Crystal record: SrZrPd4Al4 (P4mm)

This crystal was derived from SrZrPd4Ga4 (P4mm; itself made from LaPd2Ga2 by substitution) by replacing Ga by Al.

How was it computed?
VASP relaxed the cell in PBE, with PBE PAW potentials (Al, Sr_sv, Zr_sv, Pd), a 450 eV cutoff, Gaussian smearing of 0.1 eV. A copy was also relaxed with the machine-learned potential MACE-MPA-0.

Computing times, on virtual CPUs of a shared server
Method | k-points | One run
PBE (VASP) | 7×7×3 | 95 s on 1 CPU
r2SCAN+rVV10 (VASP) | 7×7×3 | 4.5 min on 1 CPU
MACE-MPA-0 | n/a | under 1 s on 1 CPU
One run is the wall time to compute the 10-atom cell from scratch, at fixed geometry with those k-points, plus any analysis of its bands, orbitals and charges, which differs between methods.

The density of states is a broadened average over interpolated bands, and can be 20% or more from the value at the Fermi level itself.

What does the calculation predict?
Property | Method and value
Formation energy (eV/atom) | PBE gives −0.698, MACE-MPA-0 gives −0.713
Volume per atom (Å³) | PBE gives 18.82, MACE-MPA-0 gives 18.71
Bulk modulus (GPa) | MACE-MPA-0 gives 92
Density of states at E_F (states/eV per atom) | PBE gives 0.63

It has no band gap in PBE.

What is known of its stability?
At 0 K, MACE-MPA-0 finds no imaginary vibration in a supercell of 40 atoms.

Where are the atoms?
The crystal is tetragonal (P4mm). Its primitive cell in extended XYZ format, in Å:
10
Lattice="0.0018 -4.2892 0 4.2892 0.0018 0 0 0 10.2284" pbc="T T T"
Al 2.145 0.001 4.933
Al 0.001 -2.145 4.933
Al 0 0 9.013
Al 2.146 -2.144 1.371
Sr 2.146 -2.144 7.683
Zr 0 0 2.644
Pd 2.145 0.001 0.127
Pd 0.001 -2.145 0.127
Pd 0 0 6.372
Pd 2.146 -2.144 3.711